Computed properties of TiMoN2 (Pnnm)

This crystal was built from NbMoN2 (Pnnm; itself made from MoN by substitution) by replacing Nb by Ti.

Structure relaxed by PBEsol in our DFT code. Also run on that structure: the hybrid HSE06 (our DFT code). Relaxed separately: the machine-learned potential PET-MAD-S 1.6 and r2SCAN (our DFT code).

Computing times, on virtual CPUs of a shared AMD EPYC server
Method | k-points | One run
PBEsol (our DFT code) | 8×7×13 | 28 s on 1 CPU
r2SCAN (our DFT code) | 8×7×13 | 49 s on 1 CPU
OFR2 (VASP) | 8×7×13 | not given
HSE06 (our DFT code) | 7×6×11 | 44 s on 4 CPUs
RPA@r2SCAN (VASP) | n/a | not given
PET-MAD-S 1.6 | n/a | under 1 s on 1 CPU
One run is the wall time to compute the 8-atom cell from scratch, at fixed geometry with those k-points, plus any analysis of its bands, orbitals and charges, which differs between methods. The RPA's time for a cell covers about twenty starts of its program, on the primitive cell and several k-meshes, which count as one run.

HSE06 tends to make a metal's bands too wide and its moments too large, so a GGA is often nearer to measurement. The density of states is a broadened average over interpolated bands, and can be 20% or more from the value at the Fermi level itself.

data_TiMoN2
_symmetry_space_group_name_H-M 'Pnnm'
_symmetry_Int_Tables_number 58
_cell_length_a 4.88
_cell_length_b 5.542
_cell_length_c 2.839
_cell_angle_alpha 90
_cell_angle_beta 90
_cell_angle_gamma 90
loop_
_atom_site_label
_atom_site_fract_x
_atom_site_fract_y
_atom_site_fract_z
N1 0.6646 0.247 0
Ti1 0 0.5 0
Mo1 0 0 0

Formation energy (eV/atom): PBEsol gives −1.174, PET-MAD-S 1.6 gives −1.164, r2SCAN gives −1.117
Volume per atom (Å³): PBEsol gives 9.60, PET-MAD-S 1.6 gives 9.94, r2SCAN gives 9.80
Bulk modulus (GPa): PBEsol gives 336, PET-MAD-S 1.6 gives 254
Density of states at E_F (states/eV per atom): PBEsol gives 0.39, HSE06 gives 0.29, r2SCAN gives 0.40
Shear modulus (GPa): PBEsol gives 215, PET-MAD-S 1.6 gives 155
Debye temperature from elasticity (K): PBEsol gives 834, PET-MAD-S 1.6 gives 715
Highest phonon at Γ (cm⁻¹): PBEsol gives 647, PET-MAD-S 1.6 gives 541

It has no band gap in PBEsol, and the states at the Fermi level are mainly Mo d and Ti d. It has none in HSE06 either.

At 0 K, PET-MAD-S 1.6 finds it unstable, with imaginary vibration at the zone centre (down to 162i cm⁻¹). The RPA's numerical error is about 5 meV per atom in a crystal with a clear gap and 15 in one without, or at times three times that, so it doesn't resolve smaller differences. In RPA@r2SCAN (VASP), at the PBEsol geometry and so with some strain energy, this crystal's formation energy from the elements is −0.982 eV/atom.